Relaxed structures: ZrV2

In ZrV2, every V atom was replaced by Mn, Co or Nb. Each began in the structure of ZrV2, and the atoms and the lattice relaxed within its symmetry.

ZrNb2 (Fd-3m), relaxed in WC (Quantum ESPRESSO):
{"group": "Fd-3m", "origin": 2, "cell": {"a": 7.779}, "sites": [["Nb", "16c", 0, 0, 0], ["Zr", "8b", 0.125, 0.125, 0.625]]}

ZrNb2 (Fd-3m), held on the lattice of ZrV2, relaxed in r2SCAN (VASP):
{"group": "Fd-3m", "origin": 2, "cell": {"a": 7.337}, "sites": [["Nb", "16c", 0, 0, 0], ["Zr", "8b", 0.125, 0.125, 0.625]]}

ZrNb2 (Fd-3m), held on the lattice of ZrV2, relaxed in PBEsol (VASP):
{"group": "Fd-3m", "origin": 2, "cell": {"a": 7.258}, "sites": [["Nb", "16c", 0, 0, 0], ["Zr", "8b", 0.125, 0.125, 0.625]]}
